Relaxed structures: Rh3Ni4

In Rh3Ni4, a fraction x of the Ni atoms was replaced by Pt. Every composition used one cell of 14 atoms with 8 of these sites, and the atoms and the lattice relaxed.

Rh3Ni4 (I4/mmm), spin-polarized, relaxed in PBEsol:
{"group": "I4/mmm", "cell": {"a": 2.607, "c": 24.457}, "sites": [["Ni", "4e", 0, 0, 0.1385], ["Ni", "4e", 0, 0, 0.4278], ["Rh", "2a", 0, 0, 0], ["Rh", "4e", 0, 0, 0.2887]]}

Rh6Ni5Pt3 (Amm2), spin-polarized, relaxed in r2SCAN (doubtful):
{"group": "Amm2", "cell": {"a": 3.762, "b": 3.735, "c": 26.209}, "sites": [["Ni", "2a", 0, 0, 0.4315], ["Ni", "2a", 0, 0, 0.5711], ["Ni", "2b", 0.5, 0, 0.0715], ["Ni", "2b", 0.5, 0, 0.358], ["Ni", "2b", 0.5, 0, 0.6392], ["Pt", "2a", 0, 0, 0.1379], ["Pt", "2a", 0, 0, 0.8583], ["Pt", "2b", 0.5, 0, 0.9304], ["Rh", "2a", 0, 0, 0.0039], ["Rh", "2a", 0, 0, 0.2843], ["Rh", "2a", 0, 0, 0.7125], ["Rh", "2b", 0.5, 0, 0.2119], ["Rh", "2b", 0.5, 0, 0.5045], ["Rh", "2b", 0.5, 0, 0.7852]]}

Rh3Ni2Pt2 (Cmcm), spin-polarized, relaxed in r2SCAN (doubtful):
{"group": "Cmcm", "cell": {"a": 3.787, "b": 26.702, "c": 3.737}, "sites": [["Ni", "4c", 0, 0.1072, 0.75], ["Ni", "4c", 0, 0.3209, 0.25], ["Pt", "4c", 0, 0.1782, 0.25], ["Pt", "4c", 0, 0.3924, 0.75], ["Rh", "4c", 0, 0.036, 0.25], ["Rh", "4c", 0, 0.2505, 0.75], ["Rh", "4c", 0, 0.465, 0.25]]}

Rh3NiPt3 (Cmcm), spin-polarized, relaxed in r2SCAN (doubtful):
{"group": "Cmcm", "cell": {"a": 3.824, "b": 26.959, "c": 3.825}, "sites": [["Ni", "4c", 0, 0.1812, 0.25], ["Pt", "4c", 0, 0.1074, 0.75], ["Pt", "4c", 0, 0.3195, 0.25], ["Pt", "4c", 0, 0.3923, 0.75], ["Rh", "4c", 0, 0.0335, 0.25], ["Rh", "4c", 0, 0.25, 0.75], ["Rh", "4c", 0, 0.4657, 0.25]]}

Rh3Pt4 (Fmmm), relaxed in PBEsol:
{"group": "Fmmm", "cell": {"a": 3.85, "b": 3.851, "c": 27.157}, "sites": [["Pt", "8i", 0, 0, 0.1454], ["Pt", "8i", 0, 0, 0.4296], ["Rh", "4a", 0, 0, 0], ["Rh", "8i", 0, 0, 0.2832]]}

Rh3Pt4 (started in Fmmm), relaxed in r2SCAN:
{"group": "I4/mmm", "cell": {"a": 2.737, "c": 27.336}, "sites": [["Pt", "4e", 0, 0, 0.1455], ["Pt", "4e", 0, 0, 0.4297], ["Rh", "2a", 0, 0, 0], ["Rh", "4e", 0, 0, 0.2831]]}
